Relaxed structures: CsKNa2Mg4Bi4

In CsKNa2Mg4Bi4, every Bi atom was replaced by P or As. Each began in the structure of CsKNa2Mg4Bi4, and the atoms and the lattice relaxed within its symmetry.

CsKNa2Mg4Bi4 (I4mm), relaxed in HSE06 (VASP):
{"group": "I4mm", "cell": {"a": 6.783, "c": 17.989}, "sites": [["Bi", "2a", 0, 0, 0.2175], ["Bi", "2a", 0, 0, 0.7106], ["Bi", "4b", 0, 0.5, 0.4118], ["Cs", "2a", 0, 0, 0.0067], ["K", "2a", 0, 0, 0.4946], ["Mg", "8c", 0.2484, 0.2484, 0.8168], ["Na", "4b", 0, 0.5, 0.1776]]}

CsKNa2Mg4P4 (I4mm), relaxed in PBEsol (VASP):
{"group": "I4mm", "cell": {"a": 6.156, "c": 15.722}, "sites": [["Cs", "2a", 0, 0, 0.0102], ["K", "2a", 0, 0, 0.5001], ["Mg", "8c", 0.2494, 0.2494, 0.8183], ["Na", "4b", 0, 0.5, 0.1651], ["P", "2a", 0, 0, 0.227], ["P", "2a", 0, 0, 0.7199], ["P", "4b", 0, 0.5, 0.4073]]}

CsKNa2Mg4As4 (I4mm), relaxed in PBEsol (VASP):
{"group": "I4mm", "cell": {"a": 6.301, "c": 16.129}, "sites": [["As", "2a", 0, 0, 0.2242], ["As", "2a", 0, 0, 0.7171], ["As", "4b", 0, 0.5, 0.4104], ["Cs", "2a", 0, 0, 0.0092], ["K", "2a", 0, 0, 0.4993], ["Mg", "8c", 0.2492, 0.2492, 0.8184], ["Na", "4b", 0, 0.5, 0.1656]]}

CsKNa2Mg4As4 (I4mm), relaxed in r2SCAN (VASP):
{"group": "I4mm", "cell": {"a": 6.312, "c": 16.493}, "sites": [["As", "2a", 0, 0, 0.2257], ["As", "2a", 0, 0, 0.7183], ["As", "4b", 0, 0.5, 0.4055], ["Cs", "2a", 0, 0, 0.0107], ["K", "2a", 0, 0, 0.498], ["Mg", "8c", 0.2493, 0.2493, 0.8175], ["Na", "4b", 0, 0.5, 0.1708]]}
